Relaxed structures: K2SnGeCl6

In K2SnGeCl6, every Cl atom was replaced by Br or I. Each began in the structure of K2SnGeCl6, and the atoms and the lattice relaxed within its symmetry.

K2SnGeCl6 (Pm), relaxed in PBEsol (GPAW):
{"group": "Pm", "cell": {"a": 5.572, "b": 6.985, "c": 7.817, "beta": 106.97}, "sites": [["Cl", "1a", 0.6187, 0, 0.1032], ["Cl", "1b", 0.3536, 0.5, 0.8982], ["Cl", "2c", 0.1846, 0.2568, 0.3304], ["Cl", "2c", 0.8217, 0.2534, 0.679], ["Ge", "1b", 0.9311, 0.5, 0.8905], ["K", "1a", 0.3295, 0, 0.6815], ["K", "1b", 0.6739, 0.5, 0.3114], ["Sn", "1a", 0.0808, 0, 0.0962]]}

K2SnGeBr6 (Pm), relaxed in PBEsol (GPAW):
{"group": "Pm", "cell": {"a": 5.798, "b": 7.722, "c": 8.017, "beta": 109.31}, "sites": [["Br", "1a", 0.5773, 0, 0.0817], ["Br", "1b", 0.3972, 0.5, 0.9146], ["Br", "2c", 0.1658, 0.2636, 0.308], ["Br", "2c", 0.8369, 0.251, 0.7015], ["Ge", "1b", 0.9737, 0.5, 0.926], ["K", "1a", 0.3184, 0, 0.6548], ["K", "1b", 0.6802, 0.5, 0.3375], ["Sn", "1a", 0.0478, 0, 0.0664]]}

K2SnGeI6 (Pm), relaxed in PBEsol (GPAW):
{"group": "Pm", "cell": {"a": 6.097, "b": 8.569, "c": 8.411, "beta": 110.55}, "sites": [["Ge", "1b", 0.0124, 0.5, 0.9678], ["I", "1a", 0.5311, 0, 0.06], ["I", "1b", 0.443, 0.5, 0.9379], ["I", "2c", 0.1457, 0.2747, 0.2841], ["I", "2c", 0.8539, 0.2447, 0.7195], ["K", "1a", 0.3087, 0, 0.6269], ["K", "1b", 0.6893, 0.5, 0.3674], ["Sn", "1a", 0.0162, 0, 0.0329]]}

K2SnGeBr6 (Pm), held on the lattice of K2SnGeCl6, relaxed in r2SCAN (VASP):
{"group": "Pm", "cell": {"a": 5.714, "b": 6.978, "c": 7.846, "beta": 106.04}, "sites": [["Br", "1a", 0.6279, 0, 0.1232], ["Br", "1b", 0.3545, 0.5, 0.8819], ["Br", "2c", 0.1984, 0.2626, 0.3405], ["Br", "2c", 0.8028, 0.2444, 0.6685], ["Ge", "1b", 0.9214, 0.5, 0.8914], ["K", "1a", 0.3196, 0, 0.6981], ["K", "1b", 0.6815, 0.5, 0.2958], ["Sn", "1a", 0.0927, 0, 0.0916]]}

K2SnGeBr6 (Pm), held on the lattice of K2SnGeCl6, relaxed in PBEsol (GPAW):
{"group": "Pm", "cell": {"a": 5.572, "b": 6.985, "c": 7.817, "beta": 106.97}, "sites": [["Br", "1a", 0.6118, 0, 0.1172], ["Br", "1b", 0.3769, 0.5, 0.891], ["Br", "2c", 0.1907, 0.264, 0.332], ["Br", "2c", 0.8089, 0.2436, 0.6753], ["Ge", "1b", 0.9306, 0.5, 0.9049], ["K", "1a", 0.3183, 0, 0.6871], ["K", "1b", 0.6804, 0.5, 0.3072], ["Sn", "1a", 0.0829, 0, 0.0779]]}
